Relaxed structures: Li2BaCaAs2

In Li2BaCaAs2, every As atom was replaced by Sb or Bi. Each began in the structure of Li2BaCaAs2, and the atoms and the lattice relaxed within its symmetry.

Li2BaCaAs2 (P-3m1), relaxed in AM05 (Quantum ESPRESSO):
{"group": "P-3m1", "cell": {"a": 4.522, "c": 7.839}, "sites": [["As", "2d", "1/3", "2/3", 0.7167], ["Ba", "1a", 0, 0, 0], ["Ca", "1b", 0, 0, 0.5], ["Li", "2d", "1/3", "2/3", 0.325]]}

Li2BaCaAs2 (P-3m1), relaxed in vdW-DF3-opt2 (Quantum ESPRESSO):
{"group": "P-3m1", "cell": {"a": 4.507, "c": 7.882}, "sites": [["As", "2d", "1/3", "2/3", 0.7174], ["Ba", "1a", 0, 0, 0], ["Ca", "1b", 0, 0, 0.5], ["Li", "2d", "1/3", "2/3", 0.3208]]}

Li2BaCaSb2 (P-3m1), relaxed in AM05 (Quantum ESPRESSO):
{"group": "P-3m1", "cell": {"a": 4.814, "c": 8.155}, "sites": [["Ba", "1a", 0, 0, 0], ["Ca", "1b", 0, 0, 0.5], ["Li", "2d", "1/3", "2/3", 0.3314], ["Sb", "2d", "1/3", "2/3", 0.72]]}

Li2BaCaSb2 (P-3m1), relaxed in vdW-DF3-opt2 (Quantum ESPRESSO):
{"group": "P-3m1", "cell": {"a": 4.809, "c": 8.185}, "sites": [["Ba", "1a", 0, 0, 0], ["Ca", "1b", 0, 0, 0.5], ["Li", "2d", "1/3", "2/3", 0.3305], ["Sb", "2d", "1/3", "2/3", 0.7205]]}

Li2BaCaBi2 (P-3m1), relaxed in AM05 (Quantum ESPRESSO):
{"group": "P-3m1", "cell": {"a": 4.916, "c": 8.264}, "sites": [["Ba", "1a", 0, 0, 0], ["Bi", "2d", "1/3", "2/3", 0.723], ["Ca", "1b", 0, 0, 0.5], ["Li", "2d", "1/3", "2/3", 0.334]]}

Li2BaCaBi2 (P-3m1), relaxed in vdW-DF3-opt2 (Quantum ESPRESSO):
{"group": "P-3m1", "cell": {"a": 4.907, "c": 8.293}, "sites": [["Ba", "1a", 0, 0, 0], ["Bi", "2d", "1/3", "2/3", 0.7233], ["Ca", "1b", 0, 0, 0.5], ["Li", "2d", "1/3", "2/3", 0.3307]]}

Li2BaCaSb2 (P-3m1), held on the lattice of Li2BaCaAs2, relaxed in PBEsol (VASP):
{"group": "P-3m1", "cell": {"a": 4.507, "c": 7.814}, "sites": [["Ba", "1a", 0, 0, 0], ["Ca", "1b", 0, 0, 0.5], ["Li", "2d", "1/3", "2/3", 0.3323], ["Sb", "2d", "1/3", "2/3", 0.7234]]}

Li2BaCaSb2 (P-3m1), held on the lattice of Li2BaCaAs2, relaxed in AM05 (Quantum ESPRESSO):
{"group": "P-3m1", "cell": {"a": 4.522, "c": 7.84}, "sites": [["Ba", "1a", 0, 0, 0], ["Ca", "1b", 0, 0, 0.5], ["Li", "2d", "1/3", "2/3", 0.3328], ["Sb", "2d", "1/3", "2/3", 0.7221]]}

Li2BaCaSb2 (P-3m1), held on the lattice of Li2BaCaAs2, relaxed in vdW-DF3-opt2 (Quantum ESPRESSO):
{"group": "P-3m1", "cell": {"a": 4.507, "c": 7.882}, "sites": [["Ba", "1a", 0, 0, 0], ["Ca", "1b", 0, 0, 0.5], ["Li", "2d", "1/3", "2/3", 0.3319], ["Sb", "2d", "1/3", "2/3", 0.7222]]}
